Relaxed structures: GeSi2

In GeSi2, one Ge atom in 8 (next to 1 Ge and 3 Si) was replaced by Al, As or Sb. All runs used one cell of 24 atoms, in which the atoms and the lattice relaxed.

GeSi2 (P1), relaxed in PBEsol:
24
Lattice="-2.2485 3.8947 6.3617 2.2493 3.8951 -6.3617 -10.1015 -1.9484 0.0066" pbc="T T T"
Ge -0.021 3.895 -4.753
Si -6.728 -0.001 -2.372
Si -3.399 1.947 -2.373
Si -6.728 3.894 -2.372
Si 0.029 3.895 -2.379
Si -4.496 -0.001 -1.586
Si -7.848 1.947 -1.589
Ge -1.118 1.948 -1.613
Si -4.496 3.894 -1.586
Ge -1.118 5.843 -1.613
Si -4.502 0 0.77
Si -7.884 1.947 0.783
Ge -1.085 1.947 0.813
Si -4.502 3.895 0.77
Si -7.883 5.841 0.783
Ge -1.084 5.842 0.813
Si -8.939 -0.001 1.618
Ge -5.629 1.947 1.584
Si -8.939 3.894 1.618
Ge -2.27 3.895 1.609
Ge -5.629 5.842 1.584
Si -5.648 1.947 3.989
Si -2.22 3.895 3.983
Si -10.097 1.946 4.772

Al substituting for Ge (next to 1 Ge and 3 Si) in GeSi2 (P1), 1 in 8, relaxed in PBEsol:
24
Lattice="-2.2312 3.9049 6.3339 2.2348 3.9047 -6.3325 -10.1616 -1.957 -0.0399" pbc="T T T"
Ge -0.042 3.922 -4.735
Si -6.794 -0.016 -2.387
Si -3.481 1.944 -2.39
Si -6.747 3.914 -2.371
Si 0.059 3.922 -2.347
Al -1.176 1.955 -1.66
Si -7.88 1.965 -1.622
Si -4.527 3.903 -1.604
Ge -1.127 5.858 -1.629
Si -7.928 5.853 0.736
Si -4.524 -0.005 0.751
Si -7.918 1.949 0.753
Ge -1.044 1.954 0.793
Si -4.515 3.904 0.754
Ge -1.086 5.856 0.811
Ge -5.675 5.852 1.545
Si -8.978 -0.004 1.591
Ge -5.654 1.952 1.556
Si -8.988 3.901 1.572
Ge -2.274 3.887 1.6
Si -5.657 1.951 3.962
Si -2.194 3.89 3.979
Si -10.145 1.934 4.7
Si -6.789 3.897 4.721

As substituting for Ge (next to 1 Ge and 3 Si) in GeSi2 (P1), 1 in 8, relaxed in PBEsol:
24
Lattice="-2.2349 3.9192 6.3722 2.2498 3.8717 -6.3379 -10.0847 -1.9671 -0.0052" pbc="T T T"
Ge -0.038 3.847 -4.741
Si -6.707 -0.017 -2.38
Si -3.413 1.936 -2.375
Si -6.72 3.867 -2.364
Si 0.05 3.918 -2.374
Si -4.48 -0.016 -1.586
Si -7.823 1.916 -1.575
As -1.105 1.933 -1.594
Si -4.481 3.882 -1.571
Ge -1.134 5.832 -1.581
Si -4.505 0.002 0.76
Si -7.865 1.94 0.789
Si -4.499 3.886 0.776
Si -7.857 5.828 0.808
Ge -1.05 5.849 0.839
Ge -1.082 1.954 0.9
Si -8.893 -0.013 1.611
Ge -5.618 1.942 1.587
Si -8.897 3.881 1.631
Ge -2.28 3.929 1.616
Ge -5.598 5.839 1.598
Si -5.649 1.955 3.983
Si -2.181 3.874 3.984
Si -10.053 1.954 4.781

Sb substituting for Ge (next to 1 Ge and 3 Si) in GeSi2 (P1), 1 in 8, relaxed in PBEsol:
24
Lattice="-2.236 3.9371 6.4079 2.2575 3.9012 -6.3783 -10.1387 -1.9875 -0.0156" pbc="T T T"
Ge -0.039 3.871 -4.777
Si -3.573 1.939 -2.445
Si -6.722 3.899 -2.373
Si 0.118 4.026 -2.419
Si -7.825 1.941 -1.591
Sb -1.131 1.949 -1.597
Si -4.507 3.923 -1.576
Ge -1.14 5.869 -1.593
Si -4.531 -0.002 0.757
Si -7.901 1.947 0.785
Si -4.516 3.9 0.775
Si -7.907 5.856 0.784
Ge -1.041 5.882 0.839
Ge -1.064 1.961 1.009
Si -8.91 -0.018 1.637
Ge -5.643 1.948 1.59
Si -8.934 3.9 1.631
Ge -2.286 3.952 1.615
Ge -5.641 5.867 1.564
Si -5.671 1.961 3.998
Si -2.137 3.81 3.971
Si -9.002 3.905 4.003
Si -10.09 1.941 4.794
Si -6.778 3.895 4.808
